Relaxed structures: Bi2SSeCl2

In Bi2SSeCl2, a fraction x of the S atoms was replaced by O. Every composition used one cell of 12 atoms with 2 of these sites, and the atoms and the lattice relaxed.

Bi2SSeCl2 (Cm), relaxed in r2SCAN+D3(BJ) (our DFT code):
{"group": "Cm", "cell": {"a": 7.036, "b": 4.063, "c": 12.142, "beta": 90.0}, "sites": [["Bi", "2a", 0.0001, 0, 0.9959], ["Bi", "2a", 0.1665, 0.5, 0.5075], ["Cl", "2a", 0.3332, 0, 0.6514], ["Cl", "2a", 0.3335, 0, 0.1403], ["S", "2a", 0.1668, 0.5, 0.8819], ["Se", "2a", 0.4999, 0.5, 0.3779]]}

Bi2SSeCl2 (Cm), relaxed in rVV10 (our DFT code):
{"group": "Cm", "cell": {"a": 7.146, "b": 4.127, "c": 11.93, "beta": 90.0}, "sites": [["Bi", "2a", 0.3335, 0, 0.4923], ["Bi", "2a", 0.4999, 0.5, 0.0046], ["Cl", "2a", 0.1665, 0.5, 0.8551], ["Cl", "2a", 0.1668, 0.5, 0.3437], ["S", "2a", 0.3333, 0, 0.1224], ["Se", "2a", 0.0001, 0, 0.627]]}

Bi2SSeCl2 (Cm), relaxed in optPBE-vdW (VASP):
{"group": "Cm", "cell": {"a": 7.124, "b": 4.114, "c": 12.38, "beta": 90.01}, "sites": [["Bi", "2a", 0.3335, 0, 0.4922], ["Bi", "2a", 0.5, 0.5, 0.0044], ["Cl", "2a", 0.1665, 0.5, 0.8602], ["Cl", "2a", 0.1667, 0.5, 0.3486], ["S", "2a", 0.3333, 0, 0.118], ["Se", "2a", 0.0001, 0, 0.6217]]}

Bi2SSeCl2 (started in Cm), relaxed in HSE06+D3(BJ) (our DFT code):
{"group": "P3m1", "cell": {"a": 4.028, "c": 11.781}, "sites": [["Bi", "1b", "1/3", "2/3", 0.0041], ["Bi", "1c", "2/3", "1/3", 0.4925], ["Cl", "1a", 0, 0, 0.3458], ["Cl", "1a", 0, 0, 0.8566], ["S", "1c", "2/3", "1/3", 0.1207], ["Se", "1b", "1/3", "2/3", 0.6254]]}

Bi2SSeCl2 (Cm), relaxed in LDA (CP2K):
{"group": "Cm", "cell": {"a": 6.956, "b": 4.018, "c": 11.55, "beta": 90.0}, "sites": [["Bi", "2a", 0.0002, 0, 0.9953], ["Bi", "2a", 0.1664, 0.5, 0.5081], ["Cl", "2a", 0.3331, 0, 0.6597], ["Cl", "2a", 0.3336, 0, 0.1476], ["S", "2a", 0.1668, 0.5, 0.8731], ["Se", "2a", 0.4998, 0.5, 0.3711]]}

Bi4SOSe2Cl4 (Cm), relaxed in rVV10 (our DFT code):
{"group": "Cm", "cell": {"a": 23.517, "b": 4.034, "c": 7.312, "beta": 108.04}, "sites": [["Bi", "2a", 0.2549, 0, 0.6098], ["Bi", "2a", 0.2635, 0.5, 0.1151], ["Bi", "2a", 0.473, 0.5, 0.9055], ["Bi", "2a", 0.4979, 0, 0.49], ["Cl", "2a", 0.0516, 0.5, 0.1631], ["Cl", "2a", 0.0714, 0, 0.7914], ["Cl", "2a", 0.3372, 0.5, 0.5489], ["Cl", "2a", 0.3396, 0, 0.9846], ["O", "2a", 0.4563, 0, 0.7321], ["S", "2a", 0.4335, 0.5, 0.2913], ["Se", "2a", 0.1858, 0.5, 0.7233], ["Se", "2a", 0.1902, 0, 0.1998]]}

Bi4SOSe2Cl4 (Cm), relaxed in HSE06+D3(BJ) (our DFT code):
{"group": "Cm", "cell": {"a": 22.386, "b": 3.911, "c": 7.429, "beta": 108.51}, "sites": [["Bi", "2a", 0.2525, 0, 0.8894], ["Bi", "2a", 0.2729, 0.5, 0.4185], ["Bi", "2a", 0.4676, 0.5, 0.051], ["Bi", "2a", 0.4979, 0, 0.5038], ["Cl", "2a", 0.0432, 0.5, 0.9339], ["Cl", "2a", 0.0693, 0, 0.3342], ["Cl", "2a", 0.3355, 0.5, 0.113], ["Cl", "2a", 0.3451, 0, 0.7281], ["O", "2a", 0.4557, 0, 0.1954], ["S", "2a", 0.4294, 0.5, 0.5536], ["Se", "2a", 0.188, 0.5, 0.6333], ["Se", "2a", 0.1978, 0, 0.2006]]}

Bi4SOSe2Cl4 (Cm), relaxed in LDA (CP2K):
{"group": "Cm", "cell": {"a": 22.425, "b": 3.938, "c": 7.231, "beta": 108.49}, "sites": [["Bi", "2a", 0.2545, 0, 0.6105], ["Bi", "2a", 0.2682, 0.5, 0.1193], ["Bi", "2a", 0.4684, 0.5, 0.9013], ["Bi", "2a", 0.4983, 0, 0.4929], ["Cl", "2a", 0.0486, 0.5, 0.1565], ["Cl", "2a", 0.0717, 0, 0.7976], ["Cl", "2a", 0.3383, 0.5, 0.5529], ["Cl", "2a", 0.3451, 0, 0.9771], ["O", "2a", 0.4532, 0, 0.7246], ["S", "2a", 0.431, 0.5, 0.2933], ["Se", "2a", 0.1857, 0.5, 0.7319], ["Se", "2a", 0.1921, 0, 0.1971]]}

Bi2OSeCl2 (Cm), relaxed in r2SCAN+D3(BJ) (our DFT code):
{"group": "Cm", "cell": {"a": 6.751, "b": 3.9, "c": 11.295, "beta": 90.0}, "sites": [["Bi", "2a", 0.0001, 0, 0.0475], ["Bi", "2a", 0.1665, 0.5, 0.4816], ["Cl", "2a", 0.3331, 0, 0.3147], ["Cl", "2a", 0.3335, 0, 0.88], ["O", "2a", 0.1668, 0.5, 0.0941], ["Se", "2a", 0.5, 0.5, 0.6272]]}

Bi2OSeCl2 (Cm), relaxed in rVV10 (our DFT code):
{"group": "Cm", "cell": {"a": 6.867, "b": 3.967, "c": 11.182, "beta": 90.01}, "sites": [["Bi", "2a", 0.0002, 0, 0.0481], ["Bi", "2a", 0.1665, 0.5, 0.4827], ["Cl", "2a", 0.3331, 0, 0.312], ["Cl", "2a", 0.3335, 0, 0.8756], ["O", "2a", 0.1668, 0.5, 0.0942], ["Se", "2a", 0.4999, 0.5, 0.6325]]}

Bi2OSeCl2 (Cm), relaxed in optPBE-vdW (VASP):
{"group": "Cm", "cell": {"a": 6.843, "b": 3.953, "c": 11.591, "beta": 90.0}, "sites": [["Bi", "2a", 0.1667, 0.5, 0.4821], ["Bi", "2a", 0.4997, 0.5, 0.0453], ["Cl", "2a", 0.3333, 0, 0.3182], ["Cl", "2a", 0.3335, 0, 0.88], ["O", "2a", 0.1666, 0.5, 0.093], ["Se", "2a", 0.0001, 0, 0.6265]]}

Bi2OSeCl2 (Cm), relaxed in HSE06+D3(BJ) (our DFT code):
{"group": "Cm", "cell": {"a": 6.698, "b": 3.867, "c": 11.048, "beta": 90.01}, "sites": [["Bi", "2a", 0.1667, 0.5, 0.4829], ["Bi", "2a", 0.5, 0.5, 0.0467], ["Cl", "2a", 0.3333, 0, 0.3142], ["Cl", "2a", 0.3333, 0, 0.8763], ["O", "2a", 0.1667, 0.5, 0.094], ["Se", "2a", 0.0001, 0, 0.631]]}
